Relaxed structures: Ti2NbMn3

One point defect at a time was put into Ti2NbMn3: Ti vacancy; Mn vacancy (next to 8 Ti); Nb vacancy. The perfect cell has 24 atoms. Its lattice was held, and the atoms relaxed.

Ti2NbMn3 (P4/mmm), spin-polarized, relaxed in r2SCAN+rVV10 (doubtful):
{"group": "P4/mmm", "cell": {"a": 3.02, "c": 9.084}, "sites": [["Mn", "1d", 0.5, 0.5, 0.5], ["Mn", "2h", 0.5, 0.5, 0.1679], ["Nb", "1a", 0, 0, 0], ["Ti", "2g", 0, 0, 0.3253]]}

A neutral Ti vacancy in Ti2NbMn3 (P4/mmm), 24-atom cell, spin-polarized, relaxed in r2SCAN (doubtful):
{"group": "I4mm", "cell": {"a": 6.061, "c": 18.241}, "sites": [["Mn", "8c", 0.2494, 0.2494, 0.2481], ["Mn", "8c", 0.2498, 0.2498, 0.0853], ["Mn", "8c", 0.2499, 0.2499, 0.417], ["Nb", "2a", 0, 0, 0.0006], ["Nb", "2a", 0, 0, 0.4971], ["Nb", "4b", 0, 0.5, 0.4987], ["Ti", "2a", 0, 0, 0.3374], ["Ti", "2a", 0, 0, 0.6616], ["Ti", "2a", 0, 0, 0.8371], ["Ti", "4b", 0, 0.5, 0.1634], ["Ti", "4b", 0, 0.5, 0.3358]]}

A neutral Ti vacancy in Ti2NbMn3 (P4/mmm), 24-atom cell, spin-polarized, relaxed in PBEsol:
{"group": "I4mm", "cell": {"a": 5.949, "c": 17.784}, "sites": [["Mn", "8c", 0.2491, 0.2491, 0.5858], ["Mn", "8c", 0.2494, 0.2494, 0.2486], ["Mn", "8c", 0.2496, 0.2496, 0.9156], ["Nb", "2a", 0, 0, 0.0043], ["Nb", "2a", 0, 0, 0.4981], ["Nb", "4b", 0, 0.5, 0.4999], ["Ti", "2a", 0, 0, 0.3287], ["Ti", "2a", 0, 0, 0.6683], ["Ti", "2a", 0, 0, 0.8341], ["Ti", "4b", 0, 0.5, 0.1673], ["Ti", "4b", 0, 0.5, 0.3316]]}

A neutral Ti vacancy in Ti2NbMn3 (P4/mmm), 24-atom cell, spin-polarized, relaxed in r2SCAN+rVV10 (doubtful):
{"group": "I4mm", "cell": {"a": 6.039, "c": 18.169}, "sites": [["Mn", "8c", 0.249, 0.249, 0.248], ["Mn", "8c", 0.2495, 0.2495, 0.0856], ["Mn", "8c", 0.25, 0.25, 0.4167], ["Nb", "2a", 0, 0, 0.0008], ["Nb", "2a", 0, 0, 0.4971], ["Nb", "4b", 0, 0.5, 0.4988], ["Ti", "2a", 0, 0, 0.3372], ["Ti", "2a", 0, 0, 0.6619], ["Ti", "2a", 0, 0, 0.8369], ["Ti", "4b", 0, 0.5, 0.1637], ["Ti", "4b", 0, 0.5, 0.3356]]}

A neutral Mn vacancy (next to 8 Ti) in Ti2NbMn3 (P4/mmm), 24-atom cell, spin-polarized, relaxed in r2SCAN (doubtful):
{"group": "I4/mmm", "cell": {"a": 6.061, "c": 18.241}, "sites": [["Mn", "2a", 0, 0, 0], ["Mn", "4c", 0, 0.5, 0], ["Mn", "4e", 0, 0, 0.1634], ["Mn", "4e", 0, 0, 0.3298], ["Mn", "8g", 0, 0.5, 0.165], ["Nb", "8f", 0.25, 0.25, 0.25], ["Ti", "16m", 0.2429, 0.2429, 0.4163]]}

A neutral Mn vacancy (next to 8 Ti) in Ti2NbMn3 (P4/mmm), 24-atom cell, spin-polarized, relaxed in PBEsol:
{"group": "I4/mmm", "cell": {"a": 5.949, "c": 17.784}, "sites": [["Mn", "2a", 0, 0, 0], ["Mn", "4c", 0, 0.5, 0], ["Mn", "4e", 0, 0, 0.1638], ["Mn", "4e", 0, 0, 0.3321], ["Mn", "8g", 0, 0.5, 0.1638], ["Nb", "8f", 0.25, 0.25, 0.25], ["Ti", "16m", 0.2498, 0.2498, 0.0814]]}

A neutral Mn vacancy (next to 8 Ti) in Ti2NbMn3 (P4/mmm), 24-atom cell, spin-polarized, relaxed in r2SCAN+rVV10 (doubtful):
{"group": "I4/mmm", "cell": {"a": 6.039, "c": 18.169}, "sites": [["Mn", "2a", 0, 0, 0], ["Mn", "4c", 0, 0.5, 0], ["Mn", "4e", 0, 0, 0.1633], ["Mn", "4e", 0, 0, 0.3301], ["Mn", "8g", 0, 0.5, 0.1649], ["Nb", "8f", 0.25, 0.25, 0.25], ["Ti", "16m", 0.2433, 0.2433, 0.4164]]}

A neutral Nb vacancy in Ti2NbMn3 (P4/mmm), 24-atom cell, spin-polarized, relaxed in r2SCAN (doubtful):
{"group": "I4/mmm", "cell": {"a": 6.061, "c": 18.241}, "sites": [["Mn", "8f", 0.25, 0.25, 0.25], ["Mn", "16m", 0.2481, 0.2481, 0.0826], ["Nb", "2b", 0, 0, 0.5], ["Nb", "4c", 0, 0.5, 0], ["Ti", "4e", 0, 0, 0.1718], ["Ti", "4e", 0, 0, 0.3293], ["Ti", "8g", 0, 0.5, 0.1708]]}

A neutral Nb vacancy in Ti2NbMn3 (P4/mmm), 24-atom cell, spin-polarized, relaxed in PBEsol:
{"group": "I4/mmm", "cell": {"a": 5.949, "c": 17.784}, "sites": [["Mn", "8f", 0.25, 0.25, 0.25], ["Mn", "16m", 0.25, 0.25, 0.0836], ["Nb", "2b", 0, 0, 0.5], ["Nb", "4c", 0, 0.5, 0], ["Ti", "4e", 0, 0, 0.1645], ["Ti", "4e", 0, 0, 0.3289], ["Ti", "8g", 0, 0.5, 0.1686]]}

A neutral Nb vacancy in Ti2NbMn3 (P4/mmm), 24-atom cell, spin-polarized, relaxed in r2SCAN+rVV10 (doubtful):
{"group": "I4/mmm", "cell": {"a": 6.039, "c": 18.169}, "sites": [["Mn", "8f", 0.25, 0.25, 0.25], ["Mn", "16m", 0.2478, 0.2478, 0.0826], ["Nb", "2b", 0, 0, 0.5], ["Nb", "4c", 0, 0.5, 0], ["Ti", "4e", 0, 0, 0.1712], ["Ti", "4e", 0, 0, 0.3293], ["Ti", "8g", 0, 0.5, 0.1707]]}
